Relaxed structures: SnGe

In SnGe, every Sn atom was replaced by Si or Pb. Each began in the structure of SnGe, and the atoms and the lattice relaxed within its symmetry.

SnGe (Pmma), relaxed in r2SCAN (our DFT code):
{"group": "Pmma", "cell": {"a": 4.313, "b": 4.339, "c": 6.171}, "sites": [["Ge", "2f", 0.25, 0.5, 0.3905], ["Sn", "2e", 0.25, 0, 0.1428]]}

SnGe (Pmma), relaxed in optB88-vdW (VASP):
{"group": "Pmma", "cell": {"a": 4.381, "b": 4.412, "c": 6.267}, "sites": [["Ge", "2f", 0.25, 0.5, 0.3897], ["Sn", "2e", 0.25, 0, 0.1421]]}

SiGe (Pmma), relaxed in r2SCAN (our DFT code):
{"group": "Pmma", "cell": {"a": 3.922, "b": 3.927, "c": 5.546}, "sites": [["Ge", "2f", 0.25, 0.5, 0.3694], ["Si", "2e", 0.25, 0, 0.12]]}

SiGe (Pmma), relaxed in optB88-vdW (VASP):
{"group": "Pmma", "cell": {"a": 3.968, "b": 3.98, "c": 5.62}, "sites": [["Ge", "2f", 0.25, 0.5, 0.3679], ["Si", "2e", 0.25, 0, 0.1182]]}

PbGe (Pmma), relaxed in r2SCAN (our DFT code):
{"group": "Pmma", "cell": {"a": 4.184, "b": 4.538, "c": 6.714}, "sites": [["Ge", "2f", 0.25, 0.5, 0.3956], ["Pb", "2e", 0.25, 0, 0.1598]]}

PbGe (Pmma), relaxed in PBEsol (our DFT code) (doubtful: it relaxed to a cell whose proportions differ from the given one's by over 8%):
{"group": "Pmma", "cell": {"a": 3.953, "b": 4.598, "c": 6.91}, "sites": [["Ge", "2f", 0.25, 0.5, 0.395], ["Pb", "2e", 0.25, 0, 0.1713]]}

PbGe (Pmma), relaxed in optB88-vdW (VASP):
{"group": "Pmma", "cell": {"a": 4.175, "b": 4.631, "c": 6.908}, "sites": [["Ge", "2f", 0.25, 0.5, 0.3943], ["Pb", "2e", 0.25, 0, 0.1616]]}

PbGe (Pmma), held on the lattice of SnGe, relaxed in r2SCAN (our DFT code):
{"group": "Pmma", "cell": {"a": 4.313, "b": 4.339, "c": 6.171}, "sites": [["Ge", "2f", 0.25, 0.5, 0.399], ["Pb", "2e", 0.25, 0, 0.1513]]}

PbGe (Pmma), held on the lattice of SnGe, relaxed in PBEsol (our DFT code):
{"group": "Pmma", "cell": {"a": 4.295, "b": 4.335, "c": 6.158}, "sites": [["Ge", "2f", 0.25, 0.5, 0.3996], ["Pb", "2e", 0.25, 0, 0.1525]]}

PbGe (Pmma), held on the lattice of SnGe, relaxed in optB88-vdW (VASP):
{"group": "Pmma", "cell": {"a": 4.381, "b": 4.412, "c": 6.267}, "sites": [["Ge", "2f", 0.25, 0.5, 0.3989], ["Pb", "2e", 0.25, 0, 0.15]]}
